Crystal record: AuC4P3 (Ima2)

AuC4P3 was modelled from AgC4N3 (Ima2) by replacing N by P, then replacing Ag by Au.

Method
The geometry is from r2SCAN+D3(BJ) (VASP, 520 eV cutoff) under symmetry constraints.

Computing times, on virtual CPUs of a shared Intel Xeon server
Method | k-points | One run
r2SCAN+D3(BJ) (VASP) | 6×6×6 | not given
r2SCAN+D3(BJ) (GPAW) | 6×6×6 | 7.4 min on 8 CPUs
HSE06+D3(BJ) (VASP) | 6×6×6 | not given
One run is the wall time to compute the 16-atom cell from scratch, at fixed geometry with those k-points, plus any analysis of its bands, orbitals and charges, which differs between methods. HSE06+D3(BJ) (VASP) takes its exact exchange from every second k-point along each axis.

A machine-learned potential finds that this structure, once disturbed, distorts and gains at least 42 meV per atom. The formation energy's elemental references include diamond-cubic C and orthorhombic P. The density of states is a broadened average over interpolated bands, and can be 20% or more from the value at the Fermi level itself.

Structure
{"space_group": "Ima2 (No. 46)", "abc_angstrom": [8.048, 10.989, 6.833], "angles": [90, 90, 90], "sites": [["C", "4b", 0.25, 0.0502, 0.439], ["C", "4b", 0.25, 0.3961, 0.124], ["C", "8c", 0.1018, 0.3595, 0.2112], ["P", "4b", 0.25, 0.0386, 0.2095], ["P", "8c", 0.0534, 0.7111, 0.2917], ["Au", "4b", 0.75, 0.1601, 0.0653]]}

Properties
Formation energy (eV/atom): r2SCAN+D3(BJ) gives 0.899
Volume per atom (Å³): r2SCAN+D3(BJ) gives 18.89
Density of states within 0.4 eV of E_F (states/eV per atom): r2SCAN+D3(BJ) gives 0.12

It has no band gap in r2SCAN+D3(BJ). It has none in HSE06+D3(BJ) either.

Stability
In r2SCAN+D3(BJ) it is unstable against its elements.